Crystal record: HfTi2Zn (P4/mmm)

HfTi2Zn was built from HfTi2In (P4/mmm) by replacing In by Zn.

Method
Our DFT code relaxed the cell in PBEsol, with our DFT code's soft PAW datasets, plane waves to 420 eV, Gaussian smearing of 0.1 eV. A copy was also relaxed with the hybrid HSE06 (VASP).

Computing times, on virtual CPUs of a shared AMD EPYC server
Method | k-points | One run
PBEsol (our DFT code) | 9×9×9 | 18 s on 1 CPU
r2SCAN (our DFT code) | 9×9×9 | 28 s on 1 CPU
TM (VASP) | 9×9×9 | not given
HSE06 (VASP) | 8×8×8 | not given
One run is the wall time to compute the 4-atom cell from scratch, at fixed geometry with those k-points, plus any analysis of its bands, orbitals and charges, which differs between methods. HSE06 (VASP) takes its exact exchange from every second k-point along each axis.

The plasma energy is the unscreened one, from the bands' slopes on the Fermi surface, which was sampled on a fine grid of its own, and not on the k-mesh. It is not the plasmon's energy, which is shifted by transitions between bands. Among metals that have been measured, Drude fits to optical data mostly come within 10% of such values for simple and noble metals. They are up to about 40% lower for transition metals and their compounds, and lower still for strongly correlated ones. The mean over directions is a root mean square. Spin-orbit coupling can matter with Hf: in tests on metals with 5d elements, it lowered the plasma energy by 5% typically and 17% at most. The resistivity is only the part that phonons cause in a perfect, ordered crystal, by the Boltzmann equation with harmonic phonons and no thermal expansion. In tests, half of 74 compounds measured 1.1 to 2 times r2SCAN's value, or 1.2 to 2.1 times PBEsol's, in part from their defects. A quarter measured more, carbides often several times as much, and a few about a third less than was computed. Spin-orbit coupling is left out, and can matter with Hf: in tests with Ta, W, Re, Ir and Pt, leaving it out put the resistivity 4 to 36% low. The mean over directions is the inverse of the mean conductivity, and is near a polycrystal's value. HSE06 tends to make a metal's bands too wide and its moments too large, so a GGA is often nearer to measurement.

Properties
Property | PBEsol | HSE06
Formation energy (eV/atom) | −0.102 | −0.015
Volume per atom (Å³) | 16.77 | 17.37
Resistivity from phonons at 300 K (mean over directions), in μΩ cm | 50.0 | n/a
Drude plasma energy (mean over directions), in eV | 3.00 | n/a

It has no band gap in PBEsol, and the states at the Fermi level are mainly Ti d and Hf d. It has none in HSE06 either.

Stability
At 0 K, PBEsol finds no imaginary vibration in a supercell of 108 atoms, though r2SCAN in our DFT code finds an imaginary vibration in a supercell of 864 atoms, which may only come from too few k-points.

Structure
data_HfTi2Zn
_symmetry_space_group_name_H-M 'P4/mmm'
_symmetry_Int_Tables_number 123
_cell_length_a 4.052
_cell_length_b 4.052
_cell_length_c 4.085
_cell_angle_alpha 90
_cell_angle_beta 90
_cell_angle_gamma 90
loop_
_atom_site_label
_atom_site_fract_x
_atom_site_fract_y
_atom_site_fract_z
Ti1 0 0.5 0.5
Zn1 0.5 0.5 0
Hf1 0 0 0